Relaxed structures: B4NPAs2

In B4NPAs2, every B atom was replaced by Al, Ga or In. Each began in the structure of B4NPAs2, and the atoms and the lattice relaxed within its symmetry.

B4NPAs2 (P-4m2), unstable to distortion according to a learned potential, relaxed in PBEsol (VASP):
{"group": "P-4m2", "cell": {"a": 3.148, "c": 8.893}, "sites": [["As", "2f", 0.5, 0.5, 0.2338], ["B", "2g", 0, 0.5, 0.0929], ["B", "2g", 0, 0.5, 0.6261], ["N", "1a", 0, 0, 0], ["P", "1d", 0, 0, 0.5]]}

B4NPAs2 (P-4m2), unstable to distortion according to a learned potential, relaxed in AM05 (Quantum ESPRESSO):
{"group": "P-4m2", "cell": {"a": 3.146, "c": 8.887}, "sites": [["As", "2f", 0.5, 0.5, 0.2339], ["B", "2g", 0, 0.5, 0.0931], ["B", "2g", 0, 0.5, 0.626], ["N", "1a", 0, 0, 0], ["P", "1d", 0, 0, 0.5]]}

B4NPAs2 (P-4m2), unstable to distortion according to a learned potential, relaxed in SCAN (VASP):
{"group": "P-4m2", "cell": {"a": 3.154, "c": 8.894}, "sites": [["As", "2f", 0.5, 0.5, 0.2344], ["B", "2g", 0, 0.5, 0.0951], ["B", "2g", 0, 0.5, 0.6258], ["N", "1a", 0, 0, 0], ["P", "1d", 0, 0, 0.5]]}

B4NPAs2 (P-4m2), unstable to distortion according to a learned potential, relaxed in WC (SIESTA):
{"group": "P-4m2", "cell": {"a": 3.165, "c": 8.947}, "sites": [["As", "2f", 0.5, 0.5, 0.2333], ["B", "2g", 0, 0.5, 0.0926], ["B", "2g", 0, 0.5, 0.6266], ["N", "1a", 0, 0, 0], ["P", "1d", 0, 0, 0.5]]}

Al4NPAs2 (P-4m2), relaxed in PBEsol (VASP):
{"group": "P-4m2", "cell": {"a": 3.773, "c": 10.305}, "sites": [["Al", "2g", 0, 0.5, 0.0747], ["Al", "2g", 0, 0.5, 0.6362], ["As", "2f", 0.5, 0.5, 0.2198], ["N", "1a", 0, 0, 0], ["P", "1d", 0, 0, 0.5]]}

Ga4NPAs2 (P-4m2), relaxed in r2SCAN (VASP):
{"group": "P-4m2", "cell": {"a": 3.78, "c": 10.547}, "sites": [["As", "2f", 0.5, 0.5, 0.2294], ["Ga", "2g", 0, 0.5, 0.0896], ["Ga", "2g", 0, 0.5, 0.6312], ["N", "1a", 0, 0, 0], ["P", "1d", 0, 0, 0.5]]}

Ga4NPAs2 (P-4m2), relaxed in PBEsol (VASP):
{"group": "P-4m2", "cell": {"a": 3.773, "c": 10.541}, "sites": [["As", "2f", 0.5, 0.5, 0.2291], ["Ga", "2g", 0, 0.5, 0.0886], ["Ga", "2g", 0, 0.5, 0.6311], ["N", "1a", 0, 0, 0], ["P", "1d", 0, 0, 0.5]]}

In4NPAs2 (P-4m2), relaxed in PBEsol (VASP):
{"group": "P-4m2", "cell": {"a": 4.082, "c": 11.419}, "sites": [["As", "2f", 0.5, 0.5, 0.2288], ["In", "2g", 0, 0.5, 0.0888], ["In", "2g", 0, 0.5, 0.6317], ["N", "1a", 0, 0, 0], ["P", "1d", 0, 0, 0.5]]}

In4NPAs2 (P-4m2), relaxed in AM05 (Quantum ESPRESSO):
{"group": "P-4m2", "cell": {"a": 4.086, "c": 11.44}, "sites": [["As", "2f", 0.5, 0.5, 0.229], ["In", "2g", 0, 0.5, 0.0889], ["In", "2g", 0, 0.5, 0.6316], ["N", "1a", 0, 0, 0], ["P", "1d", 0, 0, 0.5]]}

In4NPAs2 (P-4m2), relaxed in SCAN (VASP):
{"group": "P-4m2", "cell": {"a": 4.09, "c": 11.39}, "sites": [["As", "2f", 0.5, 0.5, 0.2291], ["In", "2g", 0, 0.5, 0.0893], ["In", "2g", 0, 0.5, 0.6316], ["N", "1a", 0, 0, 0], ["P", "1d", 0, 0, 0.5]]}

In4NPAs2 (P-4m2), relaxed in WC (SIESTA):
{"group": "P-4m2", "cell": {"a": 4.111, "c": 11.512}, "sites": [["As", "2f", 0.5, 0.5, 0.2294], ["In", "2g", 0, 0.5, 0.0898], ["In", "2g", 0, 0.5, 0.6316], ["N", "1a", 0, 0, 0], ["P", "1d", 0, 0, 0.5]]}
